Relaxed structures: MnFe2Co

The outermost plane of Mn on both faces of a (11-20) film of MnFe2Co was replaced by Ni, Pd or Re. The film has 24 atoms in its cell. They relaxed, at the in-plane lattice that an earlier step gave it.

A (11-20) film of MnFe2Co, about 7 Å thick, spin-polarized, relaxed in PBEsol (doubtful):
24
Lattice="7.7647 0 0 0 4.2257 0 0 0 19.0989" pbc="T T F"
Fe 2.046 0.758 6.502
Fe 5.719 0.758 6.502
Co 3.882 3.426 6.543
Mn 0 3.5 6.493
Mn 0 1.367 7.654
Co 3.882 1.381 7.722
Fe 1.903 2.861 7.715
Fe 5.862 2.861 7.715
Fe 1.901 0.701 8.945
Fe 5.863 0.701 8.945
Co 3.882 3.516 8.935
Mn 0 3.524 8.951
Mn 0 1.411 10.148
Co 3.882 1.403 10.164
Fe 1.901 2.814 10.154
Fe 5.863 2.814 10.154
Fe 1.903 0.749 11.384
Fe 5.862 0.749 11.384
Mn 0 3.48 11.445
Co 3.882 3.494 11.376
Co 3.882 1.313 12.556
Mn 0 1.387 12.606
Fe 2.046 2.871 12.597
Fe 5.719 2.871 12.597

A (11-20) film of MnFe2Co, about 7 Å thick, with Ni for the outermost Mn, spin-polarized, relaxed in PBEsol (doubtful):
24
Lattice="7.7647 0 0 0 4.2257 0 0 0 19.1084" pbc="T T F"
Fe 1.924 0.73 6.498
Fe 5.841 0.73 6.498
Ni 0 3.483 6.477
Co 3.882 3.495 6.544
Mn 0 1.405 7.733
Co 3.882 1.366 7.676
Fe 1.935 2.851 7.71
Fe 5.829 2.851 7.71
Mn 0 3.527 8.939
Fe 1.907 0.698 8.961
Fe 5.858 0.698 8.961
Co 3.882 3.519 8.959
Co 3.882 1.407 10.15
Fe 1.907 2.811 10.148
Fe 5.858 2.811 10.148
Mn 0 1.414 10.17
Fe 1.935 0.738 11.398
Fe 5.829 0.738 11.398
Mn 0 3.518 11.375
Co 3.882 3.479 11.432
Ni 0 1.37 12.632
Co 3.882 1.382 12.564
Fe 1.924 2.843 12.61
Fe 5.841 2.843 12.61

A (11-20) film of MnFe2Co, about 7 Å thick, with Pd for the outermost Mn, spin-polarized, relaxed in PBEsol (doubtful):
24
Lattice="7.7647 0 0 0 4.2257 0 0 0 19.1084" pbc="T T F"
Pd 0 3.403 6.204
Fe 1.972 0.782 6.474
Fe 5.793 0.782 6.474
Co 3.882 3.508 6.536
Mn 0 1.371 7.726
Co 3.882 1.377 7.707
Fe 1.946 2.857 7.716
Fe 5.819 2.857 7.716
Mn 0 3.501 8.946
Fe 1.901 0.694 8.958
Fe 5.864 0.694 8.958
Co 3.882 3.529 8.961
Co 3.882 1.416 10.147
Mn 0 1.388 10.163
Fe 1.901 2.807 10.15
Fe 5.864 2.807 10.15
Fe 1.946 0.744 11.392
Fe 5.819 0.744 11.392
Mn 0 3.484 11.382
Co 3.882 3.49 11.401
Co 3.882 1.395 12.572
Fe 1.972 2.895 12.634
Fe 5.793 2.895 12.634
Pd 0 1.29 12.904

A (11-20) film of MnFe2Co, about 7 Å thick, with Re for the outermost Mn, spin-polarized, relaxed in PBEsol (doubtful):
24
Lattice="7.7647 0 0 0 4.2257 0 0 0 19.1084" pbc="T T F"
Fe 1.993 0.751 6.485
Fe 5.771 0.751 6.485
Re 0 3.456 6.473
Co 3.882 3.476 6.538
Mn 0 1.339 7.671
Co 3.882 1.39 7.709
Fe 1.92 2.856 7.718
Fe 5.844 2.856 7.718
Fe 1.909 0.711 8.942
Fe 5.856 0.711 8.942
Mn 0 3.527 8.95
Co 3.882 3.529 8.943
Mn 0 1.414 10.158
Co 3.882 1.416 10.165
Fe 1.909 2.824 10.167
Fe 5.856 2.824 10.167
Fe 1.92 0.744 11.39
Fe 5.844 0.744 11.39
Mn 0 3.451 11.437
Co 3.882 3.503 11.4
Re 0 1.343 12.636
Co 3.882 1.363 12.57
Fe 1.993 2.864 12.624
Fe 5.771 2.864 12.624
